Relaxed structures: Ag2F3

In Ag2F3, every Ag atom was replaced by Li, Na or Cu. Each began in the structure of Ag2F3, and the atoms and the lattice relaxed within its symmetry.

Ag2F3 (R-3c), unstable to distortion according to a learned potential, relaxed in PBEsol:
{"group": "R-3c", "cell": {"a": 5.6, "c": 16.602}, "sites": [["Ag", "12c", 0, 0, 0.1561], ["F", "18e", 0, 0.3133, 0.25]]}

Li2F3 (R-3c), unstable to distortion according to a learned potential, relaxed in PBEsol:
{"group": "R-3c", "cell": {"a": 4.721, "c": 14.633}, "sites": [["F", "18e", 0, 0.3101, 0.25], ["Li", "12c", 0, 0, 0.1545]]}

Na2F3 (R-3c), unstable to distortion according to a learned potential, relaxed in PBEsol:
{"group": "R-3c", "cell": {"a": 5.957, "c": 13.789}, "sites": [["F", "18e", 0, 0.2909, 0.25], ["Na", "12c", 0, 0, 0.1381]]}

Cu2F3 (R-3c), spin-polarized, unstable to distortion according to a learned potential, relaxed in PBEsol:
{"group": "R-3c", "cell": {"a": 5.241, "c": 14.475}, "sites": [["Cu", "12c", 0, 0, 0.1523], ["F", "18e", 0, 0.313, 0.25]]}

Cu2F3 (R-3c), held on the lattice of Ag2F3, spin-polarized, relaxed in PBEsol:
{"group": "R-3c", "cell": {"a": 5.6, "c": 16.602}, "sites": [["Cu", "12c", 0, 0, 0.162], ["F", "18e", 0, 0.2915, 0.75]]}
